Relaxed structures: SnS2

Films of SnS2 with (001) faces were cut to different thicknesses. Each has the bulk's composition, and bare surfaces. The in-plane lattice was held at the bulk's, and all atoms relaxed.

The (001) surface of SnS2 (Fd-3m), 10.5 Å film, relaxed in PBE (VASP):
24
Lattice="7.4558 0 0 0 7.4558 0 0 0 20.9773" pbc="T T F"
S 1.744 3.728 6.287
S 5.712 3.728 6.287
S 1.727 0 6.553
S 5.728 0 6.553
Sn 0 2.014 6.75
Sn 0 5.442 6.75
Sn 1.884 0 9.164
Sn 5.572 0 9.164
S 3.728 1.815 9.188
S 3.728 5.641 9.188
S 0 1.809 9.259
S 0 5.646 9.259
S 1.919 3.728 11.718
S 5.537 3.728 11.718
S 1.913 0 11.789
S 5.543 0 11.789
Sn 3.728 1.844 11.814
Sn 3.728 5.612 11.814
Sn 1.714 3.728 14.228
Sn 5.742 3.728 14.228
S 3.728 2 14.425
S 3.728 5.455 14.425
S 0 1.984 14.691
S 0 5.472 14.691
